Relaxed structures: GeCu2O4

A uniaxial stress strained GeCu2O4 along [100]. Positive strain is tensile. The atoms and the rest of the lattice relaxed, so that the only stress is the imposed one.

GeCu2O4 (C2/c), -1.2% uniaxial strain along [100], spin-polarized, relaxed in HSE06:
{"group": "C2/c", "cell": {"a": 7.821, "b": 10.069, "c": 5.494, "beta": 134.61}, "sites": [["Cu", "4b", 0, 0.5, 0], ["Cu", "4d", 0.25, 0.25, 0.5], ["Ge", "4e", 0, 0.1248, 0.75], ["O", "8f", 0, 0.2268, 0.0105], ["O", "8f", 0.2402, 0.4757, 0.9902]]}

GeCu2O4 (C2/c), -1.2% uniaxial strain along [100], spin-polarized, relaxed in PBEsol:
{"group": "C2/c", "cell": {"a": 7.837, "b": 10.033, "c": 5.503, "beta": 134.57}, "sites": [["Cu", "4b", 0, 0.5, 0], ["Cu", "4d", 0.25, 0.25, 0.5], ["Ge", "4e", 0, 0.1247, 0.75], ["O", "8f", 0.0001, 0.2269, 0.0145], ["O", "8f", 0.2366, 0.4757, 0.9865]]}

GeCu2O4 (C2/c), -1.2% uniaxial strain along [100], spin-polarized, relaxed in r2SCAN:
{"group": "C2/c", "cell": {"a": 7.839, "b": 9.883, "c": 5.504, "beta": 134.59}, "sites": [["Cu", "4b", 0, 0.5, 0], ["Cu", "4d", 0.25, 0.25, 0.5], ["Ge", "4e", 0, 0.1247, 0.75], ["O", "8f", 0.0001, 0.2289, 0.0109], ["O", "8f", 0.24, 0.4779, 0.99]]}

GeCu2O4 (C2/c), +1.2% uniaxial strain along [100], spin-polarized, relaxed in HSE06:
{"group": "P-1", "cell": {"a": 5.553, "b": 5.627, "c": 6.286, "alpha": 116.57, "beta": 116.19, "gamma": 90.01}, "sites": [["Cu", "1b", 0, 0, 0.5], ["Cu", "1c", 0, 0.5, 0], ["Cu", "1e", 0.5, 0.5, 0], ["Cu", "1g", 0, 0.5, 0.5], ["Ge", "2i", 0.3747, 0.1247, 0.2493], ["O", "2i", 0.217, 0.2282, 0.4562], ["O", "2i", 0.2608, 0.7721, 0.5443], ["O", "2i", 0.2726, 0.2831, 0.0454], ["O", "2i", 0.2729, 0.7624, 0.0458]]}

GeCu2O4 (C2/c), +1.2% uniaxial strain along [100], spin-polarized, relaxed in PBEsol:
{"group": "C2/c", "cell": {"a": 7.914, "b": 9.789, "c": 5.557, "beta": 134.59}, "sites": [["Cu", "4b", 0, 0.5, 0], ["Cu", "4d", 0.25, 0.25, 0.5], ["Ge", "4e", 0, 0.1246, 0.75], ["O", "8f", 0.0001, 0.2271, 0.0159], ["O", "8f", 0.2352, 0.476, 0.985]]}

GeCu2O4 (C2/c), +1.2% uniaxial strain along [100], spin-polarized, relaxed in r2SCAN:
{"group": "C2/m", "cell": {"a": 11.15, "b": 5.638, "c": 5.56, "beta": 119.9}, "sites": [["Cu", "2a", 0, 0, 0], ["Cu", "2c", 0, 0, 0.5], ["Cu", "4f", 0.25, 0.25, 0.5], ["Ge", "4i", 0.1247, 0.5, 0.8747], ["O", "4i", 0.2291, 0.5, 0.2411], ["O", "4i", 0.2292, 0.5, 0.7173], ["O", "8j", 0.0218, 0.2389, 0.7718]]}

GeCu2O4 (C2/c), +2.4% uniaxial strain along [100], spin-polarized, relaxed in HSE06:
{"group": "C2/c", "cell": {"a": 7.948, "b": 9.653, "c": 5.546, "beta": 134.24}, "sites": [["Cu", "4b", 0, 0.5, 0], ["Cu", "4d", 0.25, 0.25, 0.5], ["Ge", "4e", 0, 0.1243, 0.75], ["O", "8f", 0, 0.2288, 0.0121], ["O", "8f", 0.2396, 0.4773, 0.9896]]}

GeCu2O4 (C2/c), +2.4% uniaxial strain along [100], spin-polarized, relaxed in PBEsol:
{"group": "C2/c", "cell": {"a": 7.955, "b": 9.668, "c": 5.546, "beta": 134.2}, "sites": [["Cu", "4b", 0, 0.5, 0], ["Cu", "4d", 0.25, 0.25, 0.5], ["Ge", "4e", 0, 0.1242, 0.75], ["O", "8f", 0.0001, 0.2276, 0.0171], ["O", "8f", 0.235, 0.4757, 0.9849]]}

GeCu2O4 (C2/c), +2.4% uniaxial strain along [100], spin-polarized, relaxed in r2SCAN:
{"group": "Imma", "cell": {"a": 5.55, "b": 5.704, "c": 9.559}, "sites": [["Cu", "4a", 0, 0, 0], ["Cu", "4c", 0.25, 0.25, 0.25], ["Ge", "4e", 0, 0.25, 0.6257], ["O", "8h", 0, 0.0112, 0.2721], ["O", "8i", 0.2369, 0.25, 0.9796]]}

GeCu2O4 (C2/c), +2.4% uniaxial strain along [100], other dimensions held, spin-polarized, relaxed in HSE06:
{"group": "P-1", "cell": {"a": 5.56, "b": 5.694, "c": 6.356, "alpha": 116.59, "beta": 115.92, "gamma": 90.01}, "sites": [["Cu", "1b", 0, 0, 0.5], ["Cu", "1c", 0, 0.5, 0], ["Cu", "1e", 0.5, 0.5, 0], ["Cu", "1g", 0, 0.5, 0.5], ["Ge", "2i", 0.3745, 0.1245, 0.2489], ["O", "2i", 0.2124, 0.2255, 0.451], ["O", "2i", 0.2615, 0.7746, 0.5491], ["O", "2i", 0.276, 0.2878, 0.0521], ["O", "2i", 0.2761, 0.7645, 0.0522]]}

GeCu2O4 (C2/c), +2.4% uniaxial strain along [100], other dimensions held, spin-polarized, relaxed in PBEsol:
{"group": "C2/c", "cell": {"a": 7.97, "b": 9.909, "c": 5.569, "beta": 134.31}, "sites": [["Cu", "4b", 0, 0.5, 0], ["Cu", "4d", 0.25, 0.25, 0.5], ["Ge", "4e", 0, 0.1244, 0.75], ["O", "8f", 0.0001, 0.224, 0.0185], ["O", "8f", 0.2331, 0.4722, 0.983]]}

GeCu2O4 (C2/c), +2.4% uniaxial strain along [100], other dimensions held, spin-polarized, relaxed in r2SCAN:
{"group": "C2/c", "cell": {"a": 7.973, "b": 9.774, "c": 5.571, "beta": 134.32}, "sites": [["Cu", "4b", 0, 0.5, 0], ["Cu", "4d", 0.25, 0.25, 0.5], ["Ge", "4e", 0, 0.1244, 0.75], ["O", "8f", 0, 0.2266, 0.0141], ["O", "8f", 0.2375, 0.4751, 0.9875]]}
